Relaxed structures: Y2InBiO7

In Y2InBiO7, every Bi atom was replaced by Sb or Ta. Each began in the structure of Y2InBiO7, and the atoms and the lattice relaxed within its symmetry.

Y2InSbO7 (Ama2), relaxed in PBEsol:
{"group": "Ama2", "cell": {"a": 7.468, "b": 10.382, "c": 7.254}, "sites": [["In", "4b", 0.25, 0.258, 0.2415], ["O", "4b", 0.25, 0.1389, 0.007], ["O", "4b", 0.25, 0.3672, 0.4878], ["O", "4b", 0.25, 0.4326, 0.9968], ["O", "8c", 0.0283, 0.1261, 0.3], ["O", "8c", 0.0293, 0.1254, 0.7036], ["Sb", "4a", 0, 0, 0.5021], ["Y", "4a", 0, 0, 0.9894], ["Y", "4b", 0.25, 0.268, 0.7683]]}

Y2InTaO7 (Ama2), relaxed in PBEsol:
{"group": "Ama2", "cell": {"a": 7.499, "b": 10.388, "c": 7.218}, "sites": [["In", "4b", 0.25, 0.2523, 0.2465], ["O", "4b", 0.25, 0.1397, 0.0075], ["O", "4b", 0.25, 0.3679, 0.4844], ["O", "4b", 0.25, 0.4402, 0.9953], ["O", "8c", 0.0277, 0.1263, 0.3003], ["O", "8c", 0.0351, 0.1246, 0.704], ["Ta", "4a", 0, 0, 0.504], ["Y", "4a", 0, 0, 0.9818], ["Y", "4b", 0.25, 0.2716, 0.772]]}

Y2InSbO7 (Ama2), held on the lattice of Y2InBiO7, relaxed in r2SCAN:
{"group": "Ama2", "cell": {"a": 7.623, "b": 10.534, "c": 7.383}, "sites": [["In", "4b", 0.25, 0.2524, 0.2458], ["O", "4b", 0.25, 0.1411, 0.0081], ["O", "4b", 0.25, 0.3669, 0.4848], ["O", "4b", 0.25, 0.4381, 0.9945], ["O", "8c", 0.0272, 0.1268, 0.3062], ["O", "8c", 0.0298, 0.124, 0.7016], ["Sb", "4a", 0, 0, 0.5025], ["Y", "4a", 0, 0, 0.9796], ["Y", "4b", 0.25, 0.2687, 0.7692]]}

Y2InSbO7 (Ama2), held on the lattice of Y2InBiO7, relaxed in PBEsol:
{"group": "Ama2", "cell": {"a": 7.615, "b": 10.512, "c": 7.351}, "sites": [["In", "4b", 0.25, 0.2535, 0.2449], ["O", "4b", 0.25, 0.1399, 0.0076], ["O", "4b", 0.25, 0.3674, 0.4855], ["O", "4b", 0.25, 0.4348, 0.995], ["O", "8c", 0.0263, 0.1271, 0.3034], ["O", "8c", 0.0311, 0.1241, 0.7037], ["Sb", "4a", 0, 0, 0.5025], ["Y", "4a", 0, 0, 0.9808], ["Y", "4b", 0.25, 0.2686, 0.7695]]}
